Relaxed structures from a DFT study of Sn on Se's site in WSe2 (P63/mmc)

They can include metastable forms and reference structures, such as a clean host or a free molecule. Learned potentials proposed many of the starting structures, and made any amorphous part.

A periodic cell (Se35SnW18, charge -2), relaxed in r2SCAN+rVV10:
54
Lattice="9.9001 0 0 4.95 8.5737 0 0 0 13.1509" pbc="T T T"
Se 1.647 0.957 1.625
Se 4.954 0.951 1.624
Se 8.259 0.957 1.627
Se 3.302 3.807 1.626
Se 6.607 3.805 1.623
Se 9.905 3.804 1.623
Se 4.952 6.672 1.623
Se 8.25 6.665 1.627
Se 11.554 6.668 1.623
W 3.296 1.894 3.288
W 6.598 1.896 3.287
W 9.898 1.9 3.3
W 4.952 4.76 3.279
W 8.252 4.751 3.285
W 11.545 4.756 3.287
W 6.595 7.621 3.285
W 9.899 7.614 3.288
W 13.197 7.617 3.285
Se 3.31 3.811 4.947
Se 6.6 3.81 4.948
Se 4.952 6.665 4.95
Se 8.254 6.666 4.947
Se 4.954 0.948 4.953
Se 1.648 0.955 4.97
Se 8.257 0.952 4.972
Se 9.905 3.803 4.966
Se 11.554 6.668 4.951
Sn 9.902 1.904 7.836
Se 3.285 1.898 8.206
Se 6.611 1.9 8.202
Se 11.54 4.75 8.211
Se 4.946 4.756 8.207
Se 8.249 4.753 8.221
Se 6.593 7.617 8.219
Se 9.898 7.616 8.23
Se 13.203 7.625 8.206
W 1.665 0.945 9.875
W 4.96 0.964 9.877
W 8.255 0.955 9.871
W 3.311 3.813 9.866
W 6.593 3.812 9.868
W 9.905 3.828 9.878
W 4.951 6.658 9.869
W 8.25 6.669 9.884
W 11.564 6.67 9.879
Se 3.302 1.906 11.529
Se 6.6 1.908 11.532
Se 9.902 1.902 11.494
Se 4.944 4.753 11.532
Se 8.233 4.755 11.531
Se 11.559 4.758 11.53
Se 6.587 7.606 11.531
Se 9.903 7.62 11.528
Se 13.207 7.614 11.533

A periodic cell (Se35SnW18), relaxed in r2SCAN+rVV10:
54
Lattice="9.9001 0 0 4.95 8.5737 0 0 0 13.1509" pbc="T T T"
Se 4.952 0.95 1.609
Se 1.654 0.954 1.609
Se 8.254 0.954 1.612
Se 3.306 3.815 1.61
Se 6.606 3.813 1.606
Se 9.906 3.807 1.613
Se 4.955 6.671 1.605
Se 8.255 6.667 1.609
Se 11.552 6.668 1.61
W 3.301 1.903 3.267
W 6.591 1.904 3.265
W 9.899 1.896 3.275
W 4.951 4.761 3.266
W 8.246 4.756 3.269
W 11.552 4.757 3.271
W 6.599 7.613 3.266
W 9.898 7.614 3.273
W 13.198 7.61 3.267
Se 1.662 0.949 4.927
Se 8.243 0.949 4.924
Se 4.954 0.954 4.931
Se 3.312 3.814 4.931
Se 6.601 3.812 4.931
Se 9.904 3.806 4.926
Se 4.956 6.668 4.931
Se 8.254 6.668 4.932
Se 11.556 6.669 4.932
Sn 9.858 1.843 7.689
Se 3.293 1.924 8.221
Se 6.59 1.895 8.207
Se 11.556 4.711 8.225
Se 9.888 7.607 8.231
Se 13.181 7.652 8.219
Se 8.284 4.69 8.258
Se 4.954 4.768 8.257
Se 6.576 7.695 8.255
W 4.954 0.958 9.892
W 8.232 0.99 9.904
W 1.676 1.07 9.939
W 9.984 3.718 9.934
W 3.289 3.797 9.905
W 6.613 3.764 9.891
W 4.926 6.713 9.881
W 8.249 6.662 9.884
W 11.554 6.656 9.882
Se 8.278 4.739 11.537
Se 4.962 4.779 11.527
Se 6.599 7.644 11.539
Se 9.886 7.598 11.532
Se 13.177 7.621 11.549
Se 3.326 1.902 11.592
Se 6.582 1.892 11.574
Se 9.883 1.874 11.598
Se 11.547 4.761 11.572

A periodic cell (Se35SnW18, atomic moments summing to 1.7 μB), relaxed in r2SCAN+rVV10:
54
Lattice="9.9001 0 0 4.95 8.5737 0 0 0 13.1509" pbc="T T T"
Se 4.953 0.95 1.606
Se 1.652 0.954 1.608
Se 8.255 0.954 1.61
Se 3.305 3.811 1.604
Se 6.603 3.809 1.603
Se 9.905 3.807 1.608
Se 4.953 6.668 1.603
Se 8.254 6.668 1.606
Se 11.552 6.669 1.606
W 3.3 1.901 3.265
W 6.593 1.902 3.265
W 9.898 1.898 3.273
W 4.949 4.758 3.263
W 8.244 4.756 3.263
W 11.552 4.757 3.264
W 6.596 7.611 3.263
W 9.897 7.614 3.27
W 13.199 7.609 3.264
Se 1.66 0.948 4.924
Se 8.247 0.948 4.926
Se 4.953 0.952 4.929
Se 3.309 3.812 4.927
Se 6.601 3.812 4.927
Se 9.904 3.814 4.921
Se 4.955 6.664 4.928
Se 8.252 6.666 4.926
Se 11.555 6.667 4.928
Sn 9.894 1.895 7.68
Se 3.26 1.895 8.236
Se 6.633 1.904 8.232
Se 8.259 4.733 8.238
Se 11.525 4.727 8.237
Se 6.582 7.637 8.238
Se 9.896 7.614 8.231
Se 13.218 7.644 8.234
Se 4.948 4.759 8.254
W 1.622 0.958 9.93
W 4.958 0.959 9.885
W 8.302 0.98 9.924
W 3.283 3.799 9.895
W 6.625 3.8 9.897
W 9.893 3.785 9.934
W 4.955 6.694 9.897
W 8.252 6.667 9.894
W 11.56 6.668 9.887
Se 4.949 4.76 11.537
Se 9.902 7.618 11.537
Se 3.301 1.893 11.559
Se 6.602 1.89 11.558
Se 9.902 1.902 11.6
Se 8.249 4.765 11.571
Se 11.545 4.763 11.562
Se 6.606 7.615 11.569
Se 13.19 7.624 11.559

A periodic cell (Se35SnW18, charge +2), relaxed in r2SCAN+rVV10:
54
Lattice="9.9001 0 0 4.95 8.5737 0 0 0 13.1509" pbc="T T T"
Se 1.65 0.955 1.633
Se 4.949 0.956 1.633
Se 8.246 0.955 1.639
Se 3.302 3.812 1.627
Se 6.593 3.809 1.625
Se 9.9 3.815 1.628
Se 4.947 6.668 1.625
Se 8.248 6.678 1.63
Se 11.548 6.676 1.633
W 3.299 1.908 3.29
W 6.583 1.911 3.295
W 9.895 1.903 3.287
W 4.943 4.758 3.288
W 8.233 4.762 3.28
W 11.549 4.761 3.285
W 6.584 7.61 3.287
W 9.891 7.62 3.297
W 13.199 7.608 3.294
Se 1.655 0.951 4.933
Se 8.248 0.956 4.936
Se 3.304 3.818 4.947
Se 6.597 3.821 4.95
Se 9.895 3.825 4.924
Se 8.245 6.669 4.945
Se 11.549 6.67 4.949
Se 4.947 0.956 4.955
Se 4.951 6.662 4.952
Sn 9.881 1.913 7.477
Se 3.228 1.888 8.23
Se 6.668 1.909 8.23
Se 8.267 4.719 8.224
Se 11.512 4.705 8.231
Se 6.571 7.634 8.219
Se 9.901 7.613 8.204
Se 13.244 7.644 8.223
Se 4.948 4.751 8.256
W 1.572 0.942 9.932
W 4.959 0.959 9.855
W 8.396 1.004 9.907
W 3.265 3.784 9.89
W 6.649 3.8 9.89
W 4.966 6.704 9.888
W 8.256 6.667 9.87
W 11.563 6.666 9.861
W 9.879 3.787 9.954
Se 3.289 1.875 11.544
Se 6.631 1.871 11.523
Se 4.949 4.757 11.522
Se 9.911 7.626 11.512
Se 13.187 7.649 11.533
Se 9.914 1.916 11.648
Se 8.257 4.781 11.58
Se 11.544 4.776 11.562
Se 6.625 7.623 11.568

A periodic cell (Se35SnW18, charge -1, atomic moments summing to 0.9 μB), relaxed in r2SCAN+rVV10:
54
Lattice="9.9001 0 0 4.95 8.5737 0 0 0 13.1509" pbc="T T T"
Se 1.651 0.955 1.619
Se 4.953 0.95 1.618
Se 8.257 0.955 1.621
Se 3.305 3.81 1.619
Se 6.606 3.809 1.616
Se 9.906 3.806 1.619
Se 4.954 6.67 1.616
Se 8.252 6.667 1.619
Se 11.553 6.668 1.618
W 3.299 1.899 3.28
W 6.595 1.899 3.277
W 9.898 1.898 3.288
W 4.952 4.76 3.275
W 8.249 4.755 3.277
W 11.549 4.757 3.279
W 6.597 7.616 3.277
W 9.898 7.614 3.281
W 13.198 7.613 3.277
Se 8.25 0.949 4.948
Se 1.654 0.951 4.948
Se 4.954 0.951 4.943
Se 3.311 3.813 4.94
Se 6.602 3.811 4.941
Se 9.904 3.807 4.945
Se 4.955 6.666 4.941
Se 8.254 6.667 4.94
Se 11.555 6.668 4.942
Sn 9.877 1.883 7.769
Se 3.283 1.911 8.211
Se 6.603 1.89 8.202
Se 8.27 4.726 8.238
Se 11.548 4.733 8.215
Se 4.952 4.762 8.234
Se 9.893 7.611 8.231
Se 13.189 7.633 8.207
Se 6.587 7.652 8.237
W 1.667 1.005 9.906
W 4.954 0.963 9.881
W 8.244 0.96 9.885
W 3.296 3.803 9.883
W 6.61 3.782 9.876
W 9.947 3.788 9.909
W 4.935 6.691 9.874
W 8.249 6.665 9.884
W 11.561 6.662 9.881
Se 6.591 1.896 11.549
Se 9.89 1.892 11.54
Se 8.253 4.748 11.537
Se 4.955 4.765 11.521
Se 6.592 7.626 11.535
Se 9.894 7.612 11.528
Se 13.191 7.615 11.543
Se 3.313 1.906 11.559
Se 11.56 4.763 11.557

A periodic cell (Se35SnW18, charge +1, atomic moments summing to 0.8 μB), relaxed in r2SCAN+rVV10:
54
Lattice="9.9001 0 0 4.95 8.5737 0 0 0 13.1509" pbc="T T T"
Se 1.648 0.957 1.621
Se 4.949 0.956 1.62
Se 8.248 0.957 1.625
Se 3.3 3.813 1.614
Se 6.595 3.81 1.614
Se 9.898 3.813 1.618
Se 4.946 6.668 1.614
Se 8.248 6.675 1.617
Se 11.548 6.675 1.619
W 3.296 1.908 3.277
W 6.586 1.908 3.28
W 9.893 1.903 3.28
W 4.942 4.76 3.275
W 8.234 4.762 3.271
W 11.548 4.762 3.273
W 6.586 7.611 3.274
W 9.892 7.619 3.282
W 13.196 7.611 3.279
Se 1.655 0.95 4.928
Se 4.947 0.957 4.942
Se 8.245 0.952 4.934
Se 3.302 3.818 4.938
Se 6.595 3.819 4.939
Se 9.897 3.825 4.922
Se 4.949 6.664 4.94
Se 8.245 6.67 4.935
Se 11.549 6.67 4.938
Sn 9.9 1.92 7.572
Se 3.223 1.88 8.242
Se 6.685 1.912 8.249
Se 8.259 4.745 8.226
Se 11.511 4.726 8.234
Se 6.575 7.615 8.223
Se 9.902 7.618 8.219
Se 13.25 7.636 8.234
Se 4.947 4.753 8.255
W 1.559 0.912 9.938
W 4.963 0.96 9.869
W 8.405 0.977 9.924
W 3.269 3.794 9.888
W 6.643 3.822 9.897
W 9.867 3.803 9.943
W 4.971 6.69 9.904
W 8.252 6.671 9.886
W 11.564 6.672 9.878
Se 3.287 1.877 11.536
Se 6.634 1.879 11.527
Se 4.945 4.747 11.537
Se 9.912 7.632 11.527
Se 9.917 1.924 11.644
Se 8.249 4.78 11.587
Se 11.543 4.772 11.56
Se 6.618 7.614 11.585
Se 13.19 7.636 11.551

A periodic cell (Se75SnW38, charge -2), relaxed in r2SCAN+rVV10:
114
Lattice="-11.5501 -8.5737 0 -13.2001 5.7158 0 -6.6001 0 -13.1509" pbc="T T T"
Se -16.504 -7.62 -11.523
Se -24.752 -4.764 -11.523
Se -21.451 -4.764 -11.522
Se -18.151 -4.767 -11.523
Se -14.85 -4.763 -11.521
Se -26.401 -1.905 -11.522
Se -23.102 -1.905 -11.521
Se -19.801 -1.907 -11.521
Se -16.5 -1.906 -11.521
Se -13.2 -1.905 -11.521
Se -9.9 -1.905 -11.521
Se -24.75 0.952 -11.52
Se -21.451 0.951 -11.52
Se -18.15 0.951 -11.521
Se -14.85 0.952 -11.522
Se -11.551 0.953 -11.523
Se -8.248 0.954 -11.524
Se -19.801 3.81 -11.522
Se -16.502 3.809 -11.522
W -18.151 -6.669 -9.851
W -14.853 -6.67 -9.86
W -26.402 -3.811 -9.857
W -23.103 -3.811 -9.859
W -19.8 -3.813 -9.86
W -16.502 -3.812 -9.859
W -13.199 -3.81 -9.857
W -24.751 -0.953 -9.856
W -21.452 -0.954 -9.856
W -18.151 -0.955 -9.856
W -14.851 -0.953 -9.856
W -11.55 -0.952 -9.857
W -8.25 -0.952 -9.86
W -23.101 1.905 -9.855
W -19.801 1.903 -9.857
W -16.501 1.904 -9.856
W -13.201 1.905 -9.857
W -9.899 1.904 -9.861
W -18.151 4.764 -9.86
Se -16.503 -7.621 -8.184
Se -21.452 -4.764 -8.193
Se -18.151 -4.766 -8.184
Se -14.85 -4.763 -8.192
Se -11.551 -4.763 -8.191
Se -26.404 -1.906 -8.192
Se -23.102 -1.907 -8.192
Se -19.8 -1.909 -8.192
Se -16.501 -1.909 -8.192
Se -13.199 -1.905 -8.192
Se -9.899 -1.903 -8.192
Se -21.45 0.952 -8.191
Se -18.151 0.951 -8.192
Se -14.85 0.952 -8.191
Se -11.548 0.954 -8.192
Se -8.249 0.954 -8.184
Se -19.801 3.809 -8.192
Se -16.503 3.812 -8.193
Se -13.202 3.811 -8.193
Sn -18.152 -6.668 -5.302
Se -14.868 -6.668 -4.937
Se -11.557 -6.666 -4.945
Se -23.106 -3.809 -4.942
Se -19.793 -3.825 -4.937
Se -16.509 -3.824 -4.937
Se -13.198 -3.808 -4.942
Se -9.896 -3.807 -4.944
Se -21.451 -0.959 -4.944
Se -18.151 -0.964 -4.936
Se -14.85 -0.957 -4.943
Se -11.542 -0.946 -4.937
Se -8.242 -0.938 -4.938
Se -4.959 -0.94 -4.937
Se -19.801 1.901 -4.942
Se -16.505 1.905 -4.943
Se -13.199 1.909 -4.943
Se -9.885 1.906 -4.937
Se -14.861 4.768 -4.937
W -13.199 -7.616 -3.274
W -21.461 -4.758 -3.277
W -14.842 -4.758 -3.277
W -11.546 -4.761 -3.282
W -8.251 -4.769 -3.281
W -18.151 -4.748 -3.261
W -23.106 -1.902 -3.281
W -19.808 -1.906 -3.273
W -16.494 -1.905 -3.273
W -13.195 -1.902 -3.28
W -9.897 -1.91 -3.274
W -6.601 -1.916 -3.277
W -18.152 0.946 -3.279
W -8.263 0.946 -3.262
W -4.939 0.945 -3.262
W -14.851 0.953 -3.282
W -11.555 0.959 -3.273
W -16.504 3.804 -3.273
W -13.207 3.814 -3.279
Se -14.841 -6.657 -1.608
Se -11.55 -6.664 -1.617
Se -23.109 -3.806 -1.616
Se -19.817 -3.807 -1.607
Se -16.485 -3.806 -1.607
Se -13.194 -3.807 -1.616
Se -9.898 -3.814 -1.616
Se -6.601 -3.819 -1.616
Se -21.456 -0.954 -1.615
Se -18.151 -0.957 -1.615
Se -14.845 -0.951 -1.616
Se -11.548 -0.95 -1.616
Se -8.246 -0.968 -1.608
Se -4.956 -0.969 -1.608
Se -16.502 1.898 -1.616
Se -13.207 1.909 -1.616
Se -9.913 1.917 -1.608
Se -6.601 1.905 -1.639
Se -14.856 4.765 -1.616

A periodic cell (Se75SnW38, atomic moments summing to 1.7 μB), relaxed in r2SCAN+rVV10:
114
Lattice="-11.5501 -8.5737 0 -13.2001 5.7158 0 -6.6001 0 -13.1509" pbc="T T T"
Se -16.5 -7.623 -11.532
Se -24.752 -4.764 -11.52
Se -21.455 -4.761 -11.53
Se -18.151 -4.763 -11.532
Se -14.845 -4.761 -11.532
Se -26.396 -1.907 -11.526
Se -23.101 -1.905 -11.522
Se -19.802 -1.902 -11.527
Se -16.499 -1.902 -11.526
Se -13.2 -1.905 -11.521
Se -9.903 -1.91 -11.526
Se -18.15 0.95 -11.522
Se -24.749 0.951 -11.523
Se -21.452 0.95 -11.523
Se -14.851 0.951 -11.519
Se -11.555 0.951 -11.524
Se -8.251 0.951 -11.532
Se -19.801 3.804 -11.532
Se -16.498 3.806 -11.525
W -18.151 -6.67 -9.868
W -14.847 -6.666 -9.871
W -26.403 -3.811 -9.859
W -23.102 -3.81 -9.86
W -19.806 -3.81 -9.871
W -16.495 -3.81 -9.871
W -13.199 -3.811 -9.861
W -24.75 -0.953 -9.858
W -21.451 -0.954 -9.859
W -18.151 -0.956 -9.86
W -14.85 -0.954 -9.857
W -11.549 -0.953 -9.859
W -8.25 -0.96 -9.871
W -23.101 1.903 -9.859
W -19.801 1.902 -9.861
W -16.501 1.903 -9.857
W -13.202 1.905 -9.857
W -9.905 1.907 -9.871
W -18.152 4.756 -9.871
Se -16.494 -7.626 -8.215
Se -21.451 -4.764 -8.2
Se -18.151 -4.756 -8.215
Se -14.85 -4.764 -8.201
Se -11.55 -4.763 -8.195
Se -26.404 -1.904 -8.198
Se -23.101 -1.907 -8.194
Se -19.801 -1.91 -8.198
Se -16.501 -1.911 -8.198
Se -13.198 -1.907 -8.195
Se -9.897 -1.905 -8.198
Se -18.152 0.949 -8.195
Se -8.257 0.947 -8.215
Se -21.449 0.951 -8.195
Se -14.851 0.951 -8.193
Se -11.547 0.954 -8.197
Se -19.801 3.808 -8.201
Se -16.505 3.811 -8.198
Se -13.202 3.812 -8.195
Sn -18.154 -6.672 -5.445
Se -14.896 -6.671 -4.901
Se -11.559 -6.67 -4.926
Se -23.085 -3.82 -4.916
Se -19.778 -3.849 -4.901
Se -16.525 -3.849 -4.902
Se -13.217 -3.82 -4.916
Se -9.898 -3.803 -4.925
Se -21.445 -0.959 -4.925
Se -18.152 -0.958 -4.921
Se -14.858 -0.961 -4.927
Se -11.546 -0.952 -4.922
Se -8.229 -0.914 -4.901
Se -4.972 -0.914 -4.902
Se -19.801 1.923 -4.915
Se -16.505 1.914 -4.927
Se -13.191 1.904 -4.927
Se -9.855 1.904 -4.902
Se -14.854 4.766 -4.922
W -13.207 -7.62 -3.255
W -11.55 -4.764 -3.265
W -8.251 -4.763 -3.264
W -23.101 -1.905 -3.264
W -19.798 -1.912 -3.254
W -16.505 -1.912 -3.256
W -13.203 -1.905 -3.264
W -9.896 -1.9 -3.255
W -18.15 0.954 -3.263
W -14.85 0.952 -3.269
W -11.543 0.953 -3.256
W -16.504 3.817 -3.255
W -13.2 3.808 -3.264
W -21.433 -4.773 -3.242
W -18.152 -4.801 -3.193
W -14.869 -4.774 -3.242
W -6.6 -1.885 -3.242
W -8.218 0.971 -3.193
W -4.984 0.97 -3.193
Se -14.844 -6.672 -1.567
Se -11.55 -6.668 -1.6
Se -23.102 -3.81 -1.6
Se -19.802 -3.804 -1.566
Se -16.5 -3.803 -1.567
Se -13.2 -3.81 -1.601
Se -9.902 -3.812 -1.6
Se -6.601 -3.812 -1.599
Se -21.452 -0.952 -1.6
Se -18.151 -0.951 -1.598
Se -14.852 -0.951 -1.602
Se -11.554 -0.954 -1.599
Se -8.257 -0.958 -1.567
Se -4.944 -0.958 -1.567
Se -16.498 1.904 -1.602
Se -13.203 1.902 -1.602
Se -9.908 1.902 -1.567
Se -14.849 4.762 -1.598
Se -6.601 1.905 -1.52

A periodic cell (Se75SnW38, charge -1, atomic moments summing to 0.8 μB), relaxed in r2SCAN+rVV10:
114
Lattice="-11.5501 -8.5737 0 -13.2001 5.7158 0 -6.6001 0 -13.1509" pbc="T T T"
Se -16.502 -7.622 -11.534
Se -24.753 -4.764 -11.527
Se -21.453 -4.762 -11.532
Se -18.151 -4.766 -11.533
Se -14.848 -4.763 -11.533
Se -26.399 -1.907 -11.53
Se -23.101 -1.905 -11.526
Se -19.802 -1.904 -11.528
Se -16.501 -1.904 -11.529
Se -13.202 -1.905 -11.528
Se -9.904 -1.909 -11.532
Se -18.151 0.95 -11.526
Se -24.751 0.951 -11.528
Se -21.452 0.95 -11.527
Se -14.852 0.952 -11.526
Se -11.555 0.952 -11.531
Se -8.25 0.951 -11.535
Se -19.801 3.806 -11.533
Se -16.5 3.807 -11.529
W -18.152 -6.671 -9.866
W -14.85 -6.668 -9.872
W -26.403 -3.811 -9.864
W -23.103 -3.811 -9.865
W -19.803 -3.812 -9.871
W -16.499 -3.812 -9.871
W -13.2 -3.811 -9.865
W -24.751 -0.954 -9.863
W -21.452 -0.954 -9.862
W -18.152 -0.956 -9.863
W -14.851 -0.954 -9.863
W -11.551 -0.953 -9.866
W -8.252 -0.957 -9.874
W -23.102 1.904 -9.864
W -19.802 1.902 -9.865
W -16.502 1.904 -9.862
W -13.203 1.904 -9.864
W -9.904 1.905 -9.874
W -18.152 4.76 -9.871
Se -16.499 -7.623 -8.207
Se -21.452 -4.765 -8.203
Se -18.151 -4.763 -8.206
Se -14.85 -4.764 -8.203
Se -11.551 -4.763 -8.199
Se -26.405 -1.905 -8.201
Se -23.102 -1.907 -8.198
Se -19.801 -1.911 -8.2
Se -16.501 -1.91 -8.201
Se -13.199 -1.906 -8.2
Se -9.9 -1.905 -8.203
Se -8.257 0.948 -8.21
Se -21.451 0.952 -8.199
Se -18.153 0.95 -8.199
Se -14.851 0.952 -8.198
Se -11.549 0.953 -8.202
Se -19.802 3.81 -8.203
Se -16.505 3.812 -8.201
Se -13.202 3.811 -8.2
Sn -18.187 -6.69 -5.372
Se -11.555 -6.669 -4.94
Se -14.869 -6.65 -4.929
Se -19.766 -3.863 -4.912
Se -23.096 -3.819 -4.937
Se -16.495 -3.836 -4.929
Se -13.204 -3.812 -4.93
Se -9.899 -3.81 -4.939
Se -21.444 -0.967 -4.943
Se -18.151 -0.965 -4.937
Se -14.856 -0.956 -4.939
Se -11.553 -0.953 -4.932
Se -8.259 -0.934 -4.931
Se -4.978 -0.897 -4.913
Se -19.805 1.913 -4.937
Se -16.513 1.917 -4.944
Se -13.203 1.906 -4.94
Se -9.892 1.89 -4.932
Se -14.862 4.771 -4.936
W -13.203 -7.614 -3.27
W -21.456 -4.787 -3.269
W -14.849 -4.762 -3.257
W -11.547 -4.765 -3.276
W -8.251 -4.771 -3.28
W -23.1 -1.909 -3.281
W -19.799 -1.917 -3.274
W -16.498 -1.91 -3.27
W -13.203 -1.903 -3.273
W -9.905 -1.911 -3.267
W -6.623 -1.897 -3.27
W -18.154 0.951 -3.281
W -14.86 0.957 -3.282
W -11.559 0.952 -3.267
W -16.511 3.818 -3.274
W -13.207 3.813 -3.278
W -18.095 -4.796 -3.229
W -8.269 0.945 -3.238
W -4.95 1.018 -3.23
Se -14.832 -6.661 -1.581
Se -11.544 -6.67 -1.614
Se -23.104 -3.813 -1.617
Se -19.797 -3.825 -1.608
Se -16.485 -3.798 -1.581
Se -13.19 -3.806 -1.606
Se -9.898 -3.82 -1.612
Se -6.603 -3.813 -1.619
Se -21.448 -0.962 -1.617
Se -18.155 -0.955 -1.617
Se -11.557 -0.955 -1.607
Se -8.261 -0.972 -1.592
Se -14.853 -0.944 -1.613
Se -4.962 -0.942 -1.608
Se -16.51 1.909 -1.618
Se -13.215 1.909 -1.615
Se -9.926 1.907 -1.591
Se -6.614 1.897 -1.582
Se -14.858 4.764 -1.615

A periodic cell (Se75SnW38, charge +1, atomic moments summing to 0.8 μB), relaxed in r2SCAN+rVV10:
114
Lattice="-11.5501 -8.5737 0 -13.2001 5.7158 0 -6.6001 0 -13.1509" pbc="T T T"
Se -16.5 -7.623 -11.542
Se -24.754 -4.761 -11.525
Se -21.46 -4.761 -11.542
Se -18.151 -4.759 -11.546
Se -14.843 -4.76 -11.543
Se -26.396 -1.905 -11.533
Se -23.103 -1.903 -11.53
Se -19.803 -1.898 -11.54
Se -16.497 -1.898 -11.537
Se -13.199 -1.904 -11.527
Se -9.904 -1.909 -11.532
Se -24.749 0.953 -11.53
Se -21.453 0.951 -11.533
Se -18.149 0.952 -11.532
Se -14.85 0.953 -11.526
Se -11.555 0.952 -11.529
Se -8.254 0.951 -11.54
Se -19.802 3.803 -11.544
Se -16.498 3.806 -11.533
W -18.151 -6.666 -9.883
W -14.846 -6.661 -9.882
W -26.405 -3.808 -9.865
W -23.103 -3.808 -9.868
W -19.811 -3.805 -9.887
W -16.492 -3.806 -9.886
W -13.199 -3.81 -9.868
W -24.751 -0.951 -9.865
W -21.452 -0.952 -9.869
W -18.151 -0.954 -9.872
W -14.85 -0.952 -9.865
W -11.548 -0.952 -9.864
W -8.247 -0.962 -9.88
W -23.1 1.904 -9.866
W -19.802 1.902 -9.871
W -16.501 1.903 -9.866
W -13.202 1.907 -9.863
W -9.906 1.913 -9.878
W -18.155 4.753 -9.882
Se -16.495 -7.626 -8.233
Se -21.452 -4.758 -8.21
Se -14.851 -4.76 -8.21
Se -11.55 -4.762 -8.202
Se -18.151 -4.744 -8.238
Se -26.405 -1.9 -8.206
Se -23.101 -1.904 -8.203
Se -19.802 -1.908 -8.211
Se -16.501 -1.909 -8.21
Se -13.198 -1.906 -8.202
Se -9.896 -1.905 -8.206
Se -18.152 0.948 -8.206
Se -8.255 0.949 -8.23
Se -21.449 0.95 -8.204
Se -14.851 0.953 -8.2
Se -11.547 0.956 -8.204
Se -19.8 3.805 -8.21
Se -16.506 3.811 -8.206
Se -13.203 3.815 -8.202
Sn -18.148 -6.653 -5.572
Se -14.948 -6.688 -4.895
Se -11.562 -6.68 -4.946
Se -16.538 -3.856 -4.915
Se -23.067 -3.83 -4.93
Se -19.767 -3.843 -4.917
Se -13.221 -3.833 -4.933
Se -9.891 -3.811 -4.943
Se -21.439 -0.964 -4.939
Se -18.144 -0.958 -4.934
Se -14.849 -0.969 -4.946
Se -11.531 -0.96 -4.942
Se -8.195 -0.927 -4.912
Se -4.977 -0.939 -4.915
Se -19.792 1.917 -4.924
Se -16.491 1.906 -4.942
Se -13.167 1.896 -4.949
Se -9.788 1.898 -4.898
Se -14.846 4.756 -4.941
W -13.214 -7.633 -3.277
W -21.4 -4.772 -3.251
W -14.885 -4.778 -3.257
W -11.55 -4.773 -3.285
W -8.246 -4.771 -3.278
W -23.097 -1.911 -3.283
W -19.79 -1.915 -3.264
W -16.499 -1.917 -3.269
W -13.195 -1.914 -3.285
W -9.881 -1.907 -3.273
W -18.137 0.949 -3.275
W -14.831 0.945 -3.29
W -11.516 0.944 -3.279
W -16.497 3.809 -3.27
W -13.186 3.799 -3.284
W -18.162 -4.794 -3.189
W -6.587 -1.89 -3.241
W -5.056 0.925 -3.185
W -8.114 0.951 -3.185
Se -14.863 -6.69 -1.595
Se -11.554 -6.678 -1.622
Se -23.091 -3.818 -1.618
Se -19.795 -3.794 -1.561
Se -16.496 -3.8 -1.571
Se -13.2 -3.819 -1.623
Se -9.9 -3.82 -1.617
Se -6.592 -3.828 -1.607
Se -21.452 -0.957 -1.613
Se -18.139 -0.953 -1.608
Se -14.839 -0.956 -1.621
Se -11.541 -0.96 -1.621
Se -8.252 -0.958 -1.571
Se -4.923 -0.968 -1.563
Se -16.477 1.894 -1.617
Se -13.177 1.893 -1.624
Se -9.865 1.883 -1.594
Se -14.835 4.756 -1.619
Se -6.584 1.923 -1.477

A periodic cell (Se35SnW18, charge -1, atomic moments summing to 0.9 μB), relaxed in r2SCAN+rVV10:
54
Lattice="9.9001 0 0 4.95 8.5737 0 0 0 13.1509" pbc="T T T"
Se 1.652 0.96 1.615
Se 4.954 0.956 1.613
Se 8.257 0.961 1.614
Se 3.305 3.817 1.613
Se 6.604 3.815 1.612
Se 9.905 3.813 1.614
Se 4.953 6.675 1.611
Se 8.254 6.673 1.614
Se 11.553 6.675 1.612
W 3.298 1.906 3.274
W 6.594 1.906 3.273
W 9.894 1.905 3.283
W 4.948 4.766 3.274
W 8.245 4.762 3.273
W 11.548 4.763 3.274
W 6.595 7.619 3.273
W 9.896 7.62 3.279
W 13.196 7.619 3.272
Se 1.658 0.955 4.938
Se 4.954 0.958 4.941
Se 8.249 0.954 4.942
Se 3.308 3.818 4.94
Se 6.601 3.817 4.94
Se 9.904 3.817 4.938
Se 4.953 6.672 4.941
Se 8.254 6.672 4.939
Se 11.556 6.673 4.942
Sn 9.928 1.887 7.78
Se 3.292 1.892 8.212
Se 6.615 1.921 8.211
Se 8.237 4.748 8.222
Se 11.52 4.732 8.23
Se 4.941 4.765 8.227
Se 6.604 7.626 8.221
Se 9.904 7.619 8.228
Se 13.216 7.664 8.231
W 1.678 0.944 9.901
W 4.966 0.964 9.886
W 8.261 1.025 9.907
W 3.301 3.795 9.878
W 6.607 3.813 9.888
W 9.856 3.796 9.91
W 4.972 6.682 9.881
W 8.259 6.667 9.887
W 11.567 6.673 9.88
Se 9.914 1.899 11.55
Se 4.938 4.767 11.534
Se 11.544 4.756 11.537
Se 9.91 7.618 11.535
Se 13.205 7.635 11.537
Se 3.312 1.903 11.552
Se 6.591 1.912 11.562
Se 8.236 4.768 11.563
Se 6.6 7.605 11.553
